Relaxed structures: ScZnIn

In ScZnIn, one Zn atom in 9 (next to 3 In and 6 Sc) was replaced by Mg or Ag. All runs used one cell of 27 atoms, in which the atoms and the lattice relaxed.

ScZnIn (P31m), relaxed in r2SCAN:
{"group": "P31m", "cell": {"a": 7.63, "c": 3.513}, "sites": [["In", "3c", 0, 0.7176, 0.5], ["Sc", "3c", 0, 0.3802, 0.9999], ["Zn", "1a", 0, 0, 0.0001], ["Zn", "2b", "1/3", "2/3", 0.5]]}

ScZnIn (P31m), relaxed in PBEsol:
{"group": "P31m", "cell": {"a": 7.598, "c": 3.449}, "sites": [["In", "3c", 0, 0.7161, 0.4996], ["Sc", "3c", 0, 0.3791, 0], ["Zn", "1a", 0, 0, 0.9995], ["Zn", "2b", "1/3", "2/3", 0.5008]]}

ScZnIn (P31m), relaxed in HSE06:
{"group": "P31m", "cell": {"a": 7.742, "c": 3.465}, "sites": [["In", "3c", 0, 0.7138, 0.4997], ["Sc", "3c", 0, 0.3764, 0], ["Zn", "1a", 0, 0, 0.9997], ["Zn", "2b", "1/3", "2/3", 0.5006]]}

ScZnIn (P31m), relaxed in HSE12:
{"group": "P31m", "cell": {"a": 7.741, "c": 3.456}, "sites": [["In", "3c", 0, 0.7136, 0.5001], ["Sc", "3c", 0, 0.3763, 0], ["Zn", "1a", 0, 0, 0.0002], ["Zn", "2b", "1/3", "2/3", 0.4997]]}

Mg substituting for Zn (next to 3 In and 6 Sc) in ScZnIn (P31m), 1 in 9, relaxed in r2SCAN:
{"group": "R3", "cell": {"a": 13.366, "c": 10.46}, "sites": [["In", "9b", 0.0919, 0.5706, 0.8348], ["In", "9b", 0.0921, 0.857, 0.8363], ["In", "9b", 0.0939, 0.8571, 0.4965], ["Mg", "3a", 0, 0, 0.1649], ["Sc", "9b", 0.2018, 0.4509, 0.6659], ["Sc", "9b", 0.2037, 0.0789, 0.6664], ["Sc", "9b", 0.2042, 0.4534, 0.0007], ["Zn", "3a", 0, 0, 0.4813], ["Zn", "3a", 0, 0, 0.852], ["Zn", "9b", 0.0002, 0.3344, 0.1663], ["Zn", "9b", 0.0004, 0.6691, 0.667]]}

Mg substituting for Zn (next to 3 In and 6 Sc) in ScZnIn (P31m), 1 in 9, relaxed in PBEsol:
{"group": "R3", "cell": {"a": 13.275, "c": 10.324}, "sites": [["In", "9b", 0.0918, 0.5706, 0.168], ["In", "9b", 0.0923, 0.8572, 0.1697], ["In", "9b", 0.0939, 0.8571, 0.83], ["Mg", "3a", 0, 0, 0.4977], ["Sc", "9b", 0.2017, 0.4509, 0.9991], ["Sc", "9b", 0.2037, 0.0789, 0.9998], ["Sc", "9b", 0.2041, 0.4536, 0.334], ["Zn", "3a", 0, 0, 0.1853], ["Zn", "3a", 0, 0, 0.8147], ["Zn", "9b", 0.0003, 0.3344, 0.4997], ["Zn", "9b", 0.0005, 0.6692, 0.0004]]}

Mg substituting for Zn (next to 3 In and 6 Sc) in ScZnIn (P31m), 1 in 9, relaxed in HSE06:
{"group": "R3", "cell": {"a": 13.525, "c": 10.361}, "sites": [["In", "9b", 0.0933, 0.5698, 0.8348], ["In", "9b", 0.0934, 0.8588, 0.8354], ["In", "9b", 0.095, 0.8589, 0.4973], ["Mg", "3a", 0, 0, 0.1654], ["Sc", "9b", 0.2037, 0.4516, 0.6657], ["Sc", "9b", 0.2057, 0.4534, 0.0009], ["Sc", "9b", 0.2059, 0.0814, 0.6665], ["Zn", "3a", 0, 0, 0.484], ["Zn", "3a", 0, 0, 0.8487], ["Zn", "9b", 0.0002, 0.3342, 0.1663], ["Zn", "9b", 0.0003, 0.6685, 0.667]]}

Mg substituting for Zn (next to 3 In and 6 Sc) in ScZnIn (P31m), 1 in 9, relaxed in HSE12:
{"group": "R3", "cell": {"a": 13.521, "c": 10.336}, "sites": [["In", "9b", 0.0934, 0.5697, 0.8349], ["In", "9b", 0.0935, 0.8588, 0.8353], ["In", "9b", 0.0951, 0.859, 0.4973], ["Mg", "3a", 0, 0, 0.1656], ["Sc", "9b", 0.2039, 0.4518, 0.6657], ["Sc", "9b", 0.2059, 0.4535, 0.0009], ["Sc", "9b", 0.2061, 0.0815, 0.6665], ["Zn", "3a", 0, 0, 0.4846], ["Zn", "3a", 0, 0, 0.8481], ["Zn", "9b", 0.0001, 0.3342, 0.1663], ["Zn", "9b", 0.0004, 0.6684, 0.667]]}

Ag substituting for Zn (next to 3 In and 6 Sc) in ScZnIn (P31m), 1 in 9, relaxed in r2SCAN:
{"group": "R3", "cell": {"a": 13.285, "c": 10.492}, "sites": [["Ag", "3a", 0, 0, 0.1661], ["In", "9b", 0.0914, 0.5711, 0.8329], ["In", "9b", 0.0941, 0.855, 0.8341], ["In", "9b", 0.0942, 0.5719, 0.1664], ["Sc", "9b", 0.2058, 0.4586, 0.6672], ["Sc", "9b", 0.2063, 0.0801, 0.6667], ["Sc", "9b", 0.2063, 0.4592, 0.9993], ["Zn", "3a", 0, 0, 0.5031], ["Zn", "3a", 0, 0, 0.8307], ["Zn", "9b", 0.0002, 0.3339, 0.1666], ["Zn", "9b", 0.0007, 0.6667, 0.3334]]}

Ag substituting for Zn (next to 3 In and 6 Sc) in ScZnIn (P31m), 1 in 9, relaxed in PBEsol:
{"group": "R3", "cell": {"a": 13.206, "c": 10.336}, "sites": [["Ag", "3a", 0, 0, 0.4998], ["In", "9b", 0.0917, 0.5708, 0.1665], ["In", "9b", 0.0944, 0.8556, 0.1672], ["In", "9b", 0.0945, 0.5717, 0.4999], ["Sc", "9b", 0.2062, 0.4588, 0.0006], ["Sc", "9b", 0.2065, 0.4592, 0.3326], ["Sc", "9b", 0.2066, 0.0804, 0], ["Zn", "3a", 0, 0, 0.1625], ["Zn", "3a", 0, 0, 0.8375], ["Zn", "9b", 0, 0.6672, 0.0001], ["Zn", "9b", 0.0001, 0.3339, 0.4998]]}

Ag substituting for Zn (next to 3 In and 6 Sc) in ScZnIn (P31m), 1 in 9, relaxed in HSE06:
{"group": "R3", "cell": {"a": 13.461, "c": 10.372}, "sites": [["Ag", "3a", 0, 0, 0.1673], ["In", "9b", 0.0931, 0.5701, 0.8331], ["In", "9b", 0.0949, 0.5712, 0.5004], ["In", "9b", 0.0953, 0.5706, 0.1669], ["Sc", "9b", 0.2074, 0.4579, 0.9996], ["Sc", "9b", 0.2076, 0.4581, 0.6672], ["Sc", "9b", 0.2079, 0.0827, 0.6664], ["Zn", "3a", 0, 0, 0.5051], ["Zn", "3a", 0, 0, 0.8269], ["Zn", "9b", 0.0001, 0.3338, 0.1664], ["Zn", "9b", 0.0005, 0.6668, 0.3336]]}

Ag substituting for Zn (next to 3 In and 6 Sc) in ScZnIn (P31m), 1 in 9, relaxed in HSE12:
{"group": "R3", "cell": {"a": 13.468, "c": 10.332}, "sites": [["Ag", "3a", 0, 0, 0.5012], ["In", "9b", 0.0932, 0.57, 0.1664], ["In", "9b", 0.095, 0.571, 0.8338], ["In", "9b", 0.0954, 0.5704, 0.5002], ["Sc", "9b", 0.2074, 0.4576, 0.333], ["Sc", "9b", 0.2078, 0.458, 0.0006], ["Sc", "9b", 0.2079, 0.083, 0.9996], ["Zn", "3a", 0, 0, 0.1601], ["Zn", "3a", 0, 0, 0.838], ["Zn", "9b", 0.0001, 0.3338, 0.4997], ["Zn", "9b", 0.0005, 0.6668, 0.6669]]}
